Relaxed structures: Sn2CO6

Hydrostatic pressure was applied to Sn2CO6. The atoms and the lattice relaxed at each pressure.

Sn2CO6 (C222), at 3 GPa, relaxed in PBE (VASP):
{"group": "C222", "cell": {"a": 5.114, "b": 9.056, "c": 6.215}, "sites": [["C", "2b", 0, 0.5, 0], ["O", "4h", 0, 0.157, 0.5], ["O", "8l", 0.1723, 0.4186, 0.1257], ["Sn", "4k", 0.25, 0.25, 0.3065]]}

Sn2CO6 (C222), at 6 GPa, relaxed in PBE (VASP):
{"group": "C222", "cell": {"a": 4.644, "b": 9.0, "c": 6.412}, "sites": [["C", "2b", 0, 0.5, 0], ["O", "4h", 0, 0.1485, 0.5], ["O", "8l", 0.19, 0.4182, 0.1203], ["Sn", "4k", 0.25, 0.25, 0.3021]]}

Sn2CO6 (C222), at 12 GPa, relaxed in PBE (VASP):
{"group": "C222", "cell": {"a": 4.112, "b": 8.947, "c": 6.547}, "sites": [["C", "2b", 0, 0.5, 0], ["O", "4h", 0, 0.1387, 0.5], ["O", "8l", 0.2107, 0.4173, 0.1175], ["Sn", "4k", 0.25, 0.25, 0.2988]]}
